Relaxed structures: Zn3S2Te

Films of Zn3S2Te with (11-20) faces were cut to different thicknesses. Each has the bulk's composition, and bare surfaces. Indices refer to the conventional cell of the ordered crystal (P3m1). On the cubic axes of the simpler crystal in which S and Te aren't told apart, (11-20) is of the type {110}. The in-plane lattice was held at the bulk's, and all atoms relaxed.

Zn3S2Te (P3m1), relaxed in HSE06:
{"group": "P3m1", "cell": {"a": 4.009, "c": 9.838}, "sites": [["S", "1b", "1/3", "2/3", 0.0942], ["S", "1c", "2/3", "1/3", 0.4044], ["Te", "1a", 0, 0, 0.7537], ["Zn", "1a", 0, 0, 0.023], ["Zn", "1b", "1/3", "2/3", 0.3335], ["Zn", "1c", "2/3", "1/3", 0.6413]]}

The (11-20) surface of Zn3S2Te (P3m1), 4.0 Å film, relaxed in HSE06:
12
Lattice="9.8376 0 0 0 6.9431 0 0 0 14.9785" pbc="T T F"
Te 2.345 3.646 6.014
S 8.845 1.262 6.526
S 5.651 6.035 6.511
Zn 0.028 3.223 7.115
Zn 6.691 0.994 7.223
Zn 3.493 5.668 7.178
Zn 3.493 2.197 7.8
Zn 6.691 4.466 7.756
Zn 0.028 6.695 7.864
S 5.651 2.564 8.468
S 8.845 4.734 8.453
Te 2.345 0.175 8.965

The (11-20) surface of Zn3S2Te (P3m1), 4.0 Å film, relaxed in PBEsol:
12
Lattice="9.7155 0 0 0 6.8537 0 0 0 14.9785" pbc="T T F"
Te 2.313 3.602 6.017
S 8.734 1.249 6.511
S 5.583 5.954 6.497
Zn 0.026 3.186 7.129
Zn 6.609 0.978 7.233
Zn 3.453 5.593 7.193
Zn 6.609 4.405 7.746
Zn 3.453 2.166 7.785
Zn 0.026 6.613 7.849
S 5.583 2.527 8.481
S 8.734 4.676 8.468
Te 2.313 0.175 8.962

The (11-20) surface of Zn3S2Te (P3m1), 4.0 Å film, relaxed in r2SCAN:
12
Lattice="9.7735 0 0 0 6.9054 0 0 0 14.9785" pbc="T T F"
Te 2.329 3.627 6.014
S 8.786 1.257 6.53
S 5.613 6.006 6.514
Zn 0.029 3.206 7.12
Zn 6.648 0.988 7.233
Zn 3.471 5.633 7.188
Zn 6.648 4.44 7.746
Zn 3.471 2.18 7.791
Zn 0.029 6.659 7.858
S 8.786 4.709 8.449
S 5.613 2.553 8.465
Te 2.329 0.174 8.965

The (11-20) surface of Zn3S2Te (P3m1), 5.9 Å film, relaxed in HSE06:
18
Lattice="9.8376 0 0 0 6.9431 0 0 0 16.957" pbc="T T F"
Te 2.441 3.414 6.078
S 8.859 1.237 6.508
S 5.838 5.862 6.491
Zn 3.599 5.6 6.74
Zn 9.821 3.277 6.904
Zn 6.647 0.998 6.956
Te 2.356 0.108 8.478
Zn 9.54 0.126 8.478
S 5.678 2.484 8.478
Zn 3.288 2.559 8.478
S 8.893 4.733 8.478
Zn 6.507 4.76 8.478
Zn 6.647 0.998 10.001
Zn 9.821 3.277 10.053
Zn 3.599 5.6 10.217
S 8.859 1.237 10.449
S 5.838 5.862 10.466
Te 2.441 3.414 10.879

The (11-20) surface of Zn3S2Te (P3m1), 5.9 Å film, relaxed in PBEsol:
18
Lattice="9.7155 0 0 0 6.8537 0 0 0 16.957" pbc="T T F"
Te 2.412 3.362 6.093
S 8.753 1.216 6.512
S 5.774 5.776 6.496
Zn 3.561 5.516 6.793
Zn 6.57 0.973 7.009
Zn 9.706 3.229 6.954
Te 2.316 0.125 8.478
Zn 9.407 0.138 8.478
S 5.598 2.467 8.478
Zn 3.238 2.556 8.478
Zn 6.416 4.707 8.478
S 8.774 4.69 8.478
Zn 6.57 0.973 9.948
Zn 9.706 3.229 10.003
Zn 3.561 5.516 10.164
S 8.753 1.216 10.445
S 5.774 5.776 10.46
Te 2.412 3.362 10.864

The (11-20) surface of Zn3S2Te (P3m1), 5.9 Å film, relaxed in r2SCAN:
18
Lattice="9.7735 0 0 0 6.9054 0 0 0 16.957" pbc="T T F"
Te 2.425 3.396 6.082
S 8.799 1.232 6.515
S 5.804 5.828 6.498
Zn 3.582 5.561 6.768
Zn 9.761 3.255 6.93
Zn 6.606 0.985 6.987
Te 2.338 0.112 8.478
Zn 9.471 0.13 8.478
S 5.635 2.478 8.478
Zn 3.259 2.557 8.478
Zn 6.462 4.735 8.478
S 8.832 4.714 8.478
Zn 6.606 0.985 9.97
Zn 9.761 3.255 10.027
Zn 3.582 5.561 10.189
S 8.799 1.232 10.442
S 5.804 5.828 10.459
Te 2.425 3.396 10.875

The (11-20) surface of Zn3S2Te (P3m1), 7.9 Å film, relaxed in HSE06:
24
Lattice="9.8376 0 0 0 6.9431 0 0 0 18.9355" pbc="T T F"
Te 2.403 3.44 5.934
S 8.884 1.22 6.532
S 5.835 5.86 6.493
Zn 3.601 5.545 6.78
Zn 0.025 3.244 7.005
Zn 6.697 0.953 7.073
Zn 3.382 2.483 8.189
Zn 9.596 0.049 8.4
Zn 6.508 4.706 8.391
Te 2.403 0.079 8.506
S 5.728 2.442 8.533
S 8.882 4.696 8.529
S 8.882 1.224 10.407
Te 2.403 3.551 10.429
S 5.728 5.913 10.403
Zn 6.508 1.234 10.545
Zn 9.596 3.52 10.536
Zn 3.382 5.954 10.746
Zn 6.697 4.424 11.862
Zn 0.025 6.716 11.931
Zn 3.601 2.073 12.156
S 5.835 2.388 12.442
S 8.884 4.692 12.403
Te 2.403 6.912 13.002

The (11-20) surface of Zn3S2Te (P3m1), 7.9 Å film, relaxed in PBEsol:
24
Lattice="9.7155 0 0 0 6.8537 0 0 0 18.9355" pbc="T T F"
Te 2.366 3.395 5.953
S 5.771 5.773 6.515
S 8.783 1.196 6.553
Zn 3.563 5.453 6.847
Zn 6.625 0.924 7.133
Zn 0.031 3.196 7.061
Zn 3.336 2.471 8.192
Zn 9.471 0.056 8.423
Zn 6.417 4.653 8.416
Te 2.371 0.09 8.529
S 5.652 2.416 8.548
S 8.765 4.646 8.544
S 8.765 1.219 10.391
Te 2.371 3.517 10.407
S 5.652 5.843 10.388
Zn 6.417 1.226 10.519
Zn 9.471 3.483 10.512
Zn 3.336 5.898 10.744
Zn 6.625 4.351 11.803
Zn 0.031 6.623 11.875
Zn 3.563 2.026 12.089
S 5.771 2.346 12.42
S 8.783 4.623 12.383
Te 2.366 6.821 12.983

The (11-20) surface of Zn3S2Te (P3m1), 7.9 Å film, relaxed in r2SCAN:
24
Lattice="9.7735 0 0 0 6.9054 0 0 0 18.9355" pbc="T T F"
Te 2.386 3.423 5.942
S 8.826 1.213 6.548
S 5.802 5.825 6.509
Zn 3.585 5.502 6.81
Zn 0.028 3.222 7.03
Zn 6.657 0.938 7.106
Zn 3.355 2.481 8.195
Zn 9.529 0.051 8.412
Zn 6.462 4.683 8.405
Te 2.387 0.083 8.507
S 5.688 2.432 8.538
S 8.822 4.674 8.533
S 8.822 1.221 10.402
Te 2.387 3.536 10.428
S 5.688 5.885 10.397
Zn 6.462 1.231 10.531
Zn 9.529 3.504 10.524
Zn 3.355 5.933 10.74
Zn 6.657 4.391 11.829
Zn 0.028 6.675 11.905
Zn 3.585 2.049 12.125
S 5.802 2.372 12.427
S 8.826 4.665 12.387
Te 2.386 6.875 12.994
